Relaxed structures: SnGe

Biaxial strain was applied to SnGe in the (001) plane. Positive strain is tensile. The atoms and the rest of the lattice relaxed, so that the only stress is the imposed one.

SnGe (F-43m), -3% biaxial strain in the (001) plane, relaxed in PBEsol (GPAW):
{"group": "I-4m2", "cell": {"a": 4.19, "c": 6.281}, "sites": [["Ge", "2c", 0, 0.5, 0.25], ["Sn", "2a", 0, 0, 0]]}

SnGe (F-43m), -1.5% biaxial strain in the (001) plane, relaxed in PBEsol (GPAW):
{"group": "I-4m2", "cell": {"a": 4.255, "c": 6.195}, "sites": [["Ge", "2c", 0, 0.5, 0.25], ["Sn", "2a", 0, 0, 0]]}

SnGe (F-43m), +3% biaxial strain in the (001) plane, other dimensions held, relaxed in PBEsol (GPAW):
{"group": "I-4m2", "cell": {"a": 4.449, "c": 6.109}, "sites": [["Ge", "2c", 0, 0.5, 0.25], ["Sn", "2a", 0, 0, 0]]}
